MoPd3Ni (C2/c)

This crystal was derived from MoPt3Ni (C2/c) by replacing Pt by Pd.

How was it computed?
r2SCAN: meta-GGA DFT (VASP), gave the structure
PBEsol: plane-wave DFT (VASP), relaxed for itself
PET-OMat-S: machine-learned potential, relaxed for itself
optPBE-vdW: plane-wave DFT (VASP), at the r2SCAN geometry

Computing times, on virtual CPUs of a shared Intel Xeon server
Method | k-points | One run
r2SCAN (VASP) | 7×7×7 | not given
r2SCAN (GPAW) | 7×7×7 | 17 min on 8 CPUs
PBEsol (VASP) | 7×7×7 | not given
optPBE-vdW (VASP) | 7×7×7 | not given
PET-OMat-S | n/a | under 1 s on 1 CPU
One run is the wall time to compute the 10-atom cell from scratch, at fixed geometry with those k-points, plus any analysis of its bands, orbitals and charges, which differs between methods.

The properties listed below are for a state with no moment on Ni. optPBE-vdW is a nonlocal van der Waals functional whose exchange was fitted to molecular dimers. The density of states is a broadened average over interpolated bands, and can be 20% or more from the value at the Fermi level itself.

Where are the atoms?
The crystal is monoclinic (C2/c). Its primitive cell in extended XYZ format, in Å:
10
Lattice="2.3545 -6.7681 -0.0213 2.3545 6.7681 -0.0213 -1.6123 0 4.4278" pbc="T T T"
Ni 1.951 -2.079 1.086
Ni 1.145 2.079 3.3
Mo 1.951 -4.709 1.086
Mo 1.145 4.709 3.3
Pd 1.951 0.725 1.086
Pd 1.145 -0.725 3.3
Pd 1.951 3.391 1.086
Pd 1.145 -3.391 3.3
Pd 1.951 6.057 1.086
Pd 1.145 -6.057 3.3

What does the calculation predict?
Property | r2SCAN | PBEsol | PET-OMat-S | optPBE-vdW
Formation energy (eV/atom) | −0.015 | −0.068 | −0.056 | n/a
Volume per atom (Å³) | 14.07 | 13.76 | 14.31 | n/a
Bulk modulus (GPa) | n/a | n/a | 197 | n/a
Density of states at E_F (states/eV per atom) | 0.85 | 0.90 | n/a | 0.92

It has no band gap in r2SCAN, and the states at the Fermi level are mainly Pd d, Mo d and Ni d.

What is known of its stability?
At 0 K, PET-OMat-S finds no imaginary vibration in a supercell of 80 atoms.